Relaxed structures: HfZr3O8

Biaxial strain was applied to HfZr3O8 in the (001) plane. Positive strain is tensile. Indices refer to the conventional cell of the ordered crystal (C222). On the tetragonal axes of the simpler crystal in which Zr and Hf aren't told apart, (001) is of the type {110}. The atoms and the rest of the lattice relaxed, so that the only stress is the imposed one.

HfZr3O8 (C222), +0.75% biaxial strain in the (001) plane, relaxed in PBE:
{"group": "C222", "cell": {"a": 5.739, "b": 10.812, "c": 5.643}, "sites": [["Hf", "2c", 0, 0.5, 0.5], ["O", "4g", 0, 0.2005, 0], ["O", "4h", 0, 0.3005, 0.5], ["O", "8l", 0.2496, 0.4511, 0.7494], ["Zr", "2a", 0, 0, 0], ["Zr", "4k", 0.25, 0.25, 0.7499]]}

HfZr3O8 (C222), +1.5% biaxial strain in the (001) plane, relaxed in PBE:
{"group": "C222", "cell": {"a": 5.782, "b": 10.892, "c": 5.59}, "sites": [["Hf", "2c", 0, 0.5, 0.5], ["O", "4g", 0, 0.1997, 0], ["O", "4h", 0, 0.3013, 0.5], ["O", "8l", 0.2495, 0.4503, 0.7494], ["Zr", "2a", 0, 0, 0], ["Zr", "4k", 0.25, 0.25, 0.7499]]}

HfZr3O8 (C222), +2.25% biaxial strain in the (001) plane, relaxed in PBE:
{"group": "C222", "cell": {"a": 5.825, "b": 10.973, "c": 5.536}, "sites": [["Hf", "2c", 0, 0.5, 0.5], ["O", "4g", 0, 0.199, 0], ["O", "4h", 0, 0.302, 0.5], ["O", "8l", 0.2495, 0.4496, 0.7495], ["Zr", "2a", 0, 0, 0], ["Zr", "4k", 0.25, 0.25, 0.7499]]}

HfZr3O8 (C222), +2.25% biaxial strain in the (001) plane, other dimensions held, relaxed in PBE:
{"group": "C222", "cell": {"a": 5.825, "b": 10.973, "c": 5.697}, "sites": [["Hf", "2c", 0, 0.5, 0.5], ["O", "4g", 0, 0.1993, 0], ["O", "4h", 0, 0.3016, 0.5], ["O", "8l", 0.2495, 0.45, 0.7493], ["Zr", "2a", 0, 0, 0], ["Zr", "4k", 0.25, 0.25, 0.7498]]}
